Crystal record: Ca3HgO (Pm-3m)

Ca3HgO was modelled from Ca3ZnO (Pm-3m) by replacing Zn by Hg.

Our DFT code relaxed the cell in r2SCAN, with our DFT code's soft PAW datasets, plane waves to 500 eV, Gaussian smearing of 0.1 eV. A copy was also relaxed with the hybrid HSE06 (our DFT code) and PBEsol (our DFT code).

Computing times, on virtual CPUs of a shared AMD EPYC server
Method | k-points | One run
r2SCAN (our DFT code) | 8×8×8 | 25 s on 1 CPU
r2SCAN (VASP) | 8×8×8 | not given
PBEsol (our DFT code) | 8×8×8 | 16 s on 1 CPU
r2SCAN+rVV10 (our DFT code) | 8×8×8 | 20 s on 1 CPU
r2SCAN-L (VASP) | 8×8×8 | not given
HSE06 (our DFT code) | 7×7×7 | 31 s on 4 CPUs
One run is the wall time to compute the 5-atom cell from scratch, at fixed geometry with those k-points, plus any analysis of its bands, orbitals and charges, which differs between methods.

r2SCAN: This metal's shear constants change too much with the k-mesh or smearing to give. HSE06 tends to make a metal's bands too wide and its moments too large, so a GGA is often nearer to measurement. The density of states is a broadened average over interpolated bands, and can be 20% or more from the value at the Fermi level itself.

data_Ca3HgO
_symmetry_space_group_name_H-M 'Pm-3m'
_symmetry_Int_Tables_number 221
_cell_length_a 4.818
_cell_length_b 4.818
_cell_length_c 4.818
_cell_angle_alpha 90
_cell_angle_beta 90
_cell_angle_gamma 90
loop_
_atom_site_label
_atom_site_fract_x
_atom_site_fract_y
_atom_site_fract_z
O1 0.5 0.5 0.5
Ca1 0 0.5 0.5
Hg1 0 0 0

Formation energy (eV/atom): r2SCAN gives −1.521, HSE06 gives −1.385, PBEsol gives −1.457
Volume per atom (Å³): r2SCAN gives 22.37, HSE06 gives 22.84, PBEsol gives 21.88
Bulk modulus (GPa): r2SCAN gives 56, HSE06 gives 52, PBEsol gives 55
Density of states at E_F (states/eV per atom): r2SCAN gives 0.53, HSE06 gives 0.42, PBEsol gives 0.64
Shear modulus (GPa): PBEsol gives 35
Debye temperature from elasticity (K): PBEsol gives 307

It has no band gap in r2SCAN, and the states at the Fermi level are mainly Ca d and Hg p. It has none in HSE06 either.

At 0 K, PBEsol finds no imaginary vibration at the zone centre, though the machine-learned potential PET-OMat-S finds it unstable, with imaginary vibration in a supercell of 40 atoms (down to 33i cm⁻¹).